Relaxed structures: La5Si2Te

One point defect at a time was put into La5Si2Te: Te vacancy; Si-on-Te antisite; La vacancy (3-fold site). The perfect cell has 32 atoms. Its lattice was held, and the atoms relaxed.

La5Si2Te (Fmmm), relaxed in PBEsol:
{"group": "Fmmm", "cell": {"a": 11.272, "b": 11.272, "c": 14.205}, "sites": [["La", "8e", 0.25, 0.25, 0], ["La", "16m", 0, 0.17, 0.3596], ["La", "16n", 0.1705, 0, 0.141], ["Si", "8g", 0.1206, 0, 0.5], ["Si", "8h", 0, 0.119, 0], ["Te", "8f", 0.25, 0.25, 0.25]]}

A neutral Te vacancy in La5Si2Te (Fmmm), 32-atom cell, relaxed in PBEsol:
{"group": "C222", "cell": {"a": 11.272, "b": 14.205, "c": 11.272}, "sites": [["La", "4g", 0, 0.2095, 0], ["La", "4h", 0, 0.2533, 0.5], ["La", "8l", 0.0787, 0.3876, 0.2459], ["La", "8l", 0.0821, 0.1072, 0.2553], ["La", "8l", 0.2412, 0.3902, 0.9212], ["La", "8l", 0.2493, 0.1102, 0.5843], ["Si", "4k", 0.25, 0.25, 0.1283], ["Si", "4k", 0.25, 0.25, 0.3704], ["Si", "8l", 0.1285, 0.2483, 0.7535], ["Te", "2b", 0, 0.5, 0], ["Te", "2c", 0, 0.5, 0.5], ["Te", "2d", 0, 0, 0.5]]}

A neutral Te vacancy in La5Si2Te (Fmmm), 32-atom cell, relaxed in r2SCAN (doubtful: this method may have relaxed the cell to another structure than the given one):
{"group": "C222", "cell": {"a": 11.775, "b": 13.999, "c": 11.775}, "sites": [["La", "4g", 0, 0.1886, 0], ["La", "4h", 0, 0.2528, 0.5], ["La", "8l", 0.0988, 0.3823, 0.2422], ["La", "8l", 0.1137, 0.1106, 0.2598], ["La", "8l", 0.2286, 0.3826, 0.8946], ["La", "8l", 0.2469, 0.386, 0.6068], ["Si", "4k", 0.25, 0.25, 0.0919], ["Si", "4k", 0.25, 0.25, 0.4084], ["Si", "8l", 0.0902, 0.24, 0.7532], ["Te", "2b", 0, 0.5, 0], ["Te", "2c", 0, 0.5, 0.5], ["Te", "2d", 0, 0, 0.5]]}

A neutral Si-on-Te antisite in La5Si2Te (Fmmm), 32-atom cell, relaxed in PBEsol:
{"group": "C222", "cell": {"a": 11.272, "b": 14.205, "c": 11.272}, "sites": [["La", "4g", 0, 0.2215, 0], ["La", "4h", 0, 0.2587, 0.5], ["La", "8l", 0.0763, 0.1062, 0.2465], ["La", "8l", 0.0767, 0.3885, 0.2495], ["La", "8l", 0.2477, 0.1066, 0.9251], ["La", "8l", 0.2499, 0.3894, 0.5803], ["Si", "2a", 0, 0, 0], ["Si", "4k", 0.25, 0.25, 0.1324], ["Si", "4k", 0.25, 0.25, 0.3666], ["Si", "8l", 0.1328, 0.2498, 0.7521], ["Te", "2b", 0, 0.5, 0], ["Te", "2c", 0, 0.5, 0.5], ["Te", "2d", 0, 0, 0.5]]}

A neutral Si-on-Te antisite in La5Si2Te (Fmmm), 32-atom cell, relaxed in r2SCAN (doubtful: this method may have relaxed the cell to another structure than the given one):
{"group": "C222", "cell": {"a": 11.775, "b": 13.999, "c": 11.775}, "sites": [["La", "4g", 0, 0.2208, 0], ["La", "4h", 0, 0.2559, 0.5], ["La", "8l", 0.0988, 0.1096, 0.2458], ["La", "8l", 0.1003, 0.3844, 0.2474], ["La", "8l", 0.2493, 0.3867, 0.6018], ["La", "8l", 0.2494, 0.1113, 0.901], ["Si", "2a", 0, 0, 0], ["Si", "4k", 0.25, 0.25, 0.0965], ["Si", "4k", 0.25, 0.25, 0.4024], ["Si", "8l", 0.0976, 0.2494, 0.7498], ["Te", "2b", 0, 0.5, 0], ["Te", "2c", 0, 0.5, 0.5], ["Te", "2d", 0, 0, 0.5]]}

A neutral La vacancy (3-fold site) in La5Si2Te (Fmmm), 32-atom cell, relaxed in PBEsol:
31
Lattice="-3.9853 3.9853 -7.1025 3.9853 -3.9853 -7.1025 -7.9706 -7.9706 0" pbc="T T T"
La -0.024 -0.083 -14.143
La -4.176 -3.883 -13.791
La -2.555 -1.415 -12.262
La -5.107 -6.863 -12.248
Te -7.935 -7.927 -10.673
Te -3.891 -4.085 -10.447
La -5.371 -1.385 -9.326
La -2.718 1.268 -9.258
La -6.761 -5.17 -9.195
La -1.337 -2.584 -9.096
La -5.243 -9.228 -9.024
La -2.768 -6.753 -8.843
Si -2.751 -9.32 -7.224
Si -5.334 -6.736 -7.224
Si -9.125 -5.14 -7.249
Si -0.853 -4.838 -7.159
Si -6.767 -2.782 -7.192
Si -3.128 -0.994 -7.204
Si -4.979 0.857 -7.204
Si 0.986 -2.999 -7.087
La -0.083 -0.024 -7.04
La -3.883 -4.176 -6.689
La -5.054 -9.04 -5.345
La -1.415 -2.555 -5.16
La -6.863 -5.107 -5.145
La -2.685 1.3 -5.12
La -5.313 -1.327 -5.037
Te -7.927 -7.935 -3.57
Te -4.085 -3.891 -3.344
La -5.17 -6.761 -2.092
La -2.584 -1.337 -1.993

A neutral La vacancy (3-fold site) in La5Si2Te (Fmmm), 32-atom cell, relaxed in r2SCAN (doubtful: this method may have relaxed the cell to another structure than the given one):
31
Lattice="-4.1632 4.1632 -6.9994 4.1632 -4.1632 -6.9994 -8.3263 -8.3263 0" pbc="T T T"
La 0.012 -0.035 -13.948
La -4.338 -4.162 -13.622
La -5.308 -7.303 -12.122
La -2.796 -1.304 -12.112
Te 0.026 -0.036 -10.48
Te -4.027 -4.24 -10.277
La -7.086 -5.369 -9.092
La -5.516 -1.353 -9.09
La -2.892 1.271 -9.101
La -5.406 -9.57 -8.906
La -1.209 -2.972 -8.852
La -2.968 -7.131 -8.752
Si -2.796 -9.774 -7.152
Si -5.611 -6.959 -7.152
Si -9.621 -5.458 -7.179
Si -7.033 -2.87 -7.129
Si -2.984 -1.265 -7.108
Si -5.428 1.179 -7.108
Si -1.265 -5.428 -6.883
Si 1.317 -2.847 -6.87
La -0.035 0.012 -6.949
La -4.162 -4.338 -6.622
La -5.133 -9.297 -5.317
La -7.303 -5.308 -5.122
La -1.304 -2.796 -5.112
La -5.446 -1.283 -5.082
La -2.893 1.27 -5.11
Te -0.036 0.026 -3.48
Te -4.24 -4.027 -3.278
La -5.369 -7.086 -2.093
La -2.972 -1.209 -1.853
